Crystal record: TiZrSnS2Se4 (Cm)

This crystal was modelled from TiSn2S2Se4 (C2/m; itself made from SnSe2 by substitution) by replacing 50% of the Sn by Zr in an ordered pattern.

The geometry is from r2SCAN+D3(BJ) (our DFT code, 500 eV cutoff) under symmetry constraints. Single-point runs followed with the hybrid HSE06+D3(BJ) (VASP) and LDA (VASP). Values from rVV10 (our DFT code) follow a separate relaxation.

Computing times, on virtual CPUs of a shared AMD EPYC server
Method | k-points | One run
r2SCAN+D3(BJ) (our DFT code) | 8×8×4 | 2.6 min on 1 CPU
rVV10 (our DFT code) | 8×8×4 | 1.8 min on 1 CPU
LDA (VASP) | 8×8×4 | not given
r2SCAN (our DFT code) | 8×8×4 | 3 min on 2 CPUs
HSE06+D3(BJ) (VASP) | 4×4×2 | not given
One run is the wall time to compute the 9-atom cell from scratch, at fixed geometry with those k-points, plus any analysis of its bands, orbitals and charges, which differs between methods. Semilocal runs correct the energies, forces and stresses of HSE06+D3(BJ) (VASP) for a coarse k-mesh, and a single run's time leaves them out.

The formation energy's elemental references include the S8 molecule. The HSE06+D3(BJ) k-mesh is coarse, which can put its gap about 0.05 eV off. The density of states is a broadened average over interpolated bands, and can be 20% or more from the value at the Fermi level itself.

The crystal is monoclinic (Cm). Its primitive cell in POSCAR format:
TiZrSnS2Se4
1.0
0 -3.6767 0
-6.817 1.8383 -0.0712
2.475 0 -8.5398
S Ti Se Zr Sn
2 1 4 1 1
Direct
0.8052 0.6103 0.3589
0.1972 0.3943 0.6263
0.4969 0.9938 0.0162
0.5256 0.0511 0.3042
0.4769 0.9539 0.7062
0.8611 0.7221 0.9819
0.1299 0.2597 0.0143
0.1746 0.3492 0.3227
0.8327 0.6655 0.6694

Property | Method and value
Band gap (eV) | r2SCAN+D3(BJ) gives 0.35, HSE06+D3(BJ) gives 0.77, rVV10 gives 0.00, LDA gives 0.03
Formation energy (eV/atom) | r2SCAN+D3(BJ) gives −1.140, rVV10 gives −0.957
Volume per atom (Å³) | r2SCAN+D3(BJ) gives 23.85, rVV10 gives 24.54
Density of states within 0.4 eV of E_F (states/eV per atom) | rVV10 gives 0.22

In r2SCAN+D3(BJ) the valence edge is mainly Se p. BEEF-vdW in the program VASP disagrees on the volume per atom, giving 26.48 Å³.

At 0 K, rVV10 finds it unstable, with imaginary vibration at the zone centre (down to 55i cm⁻¹).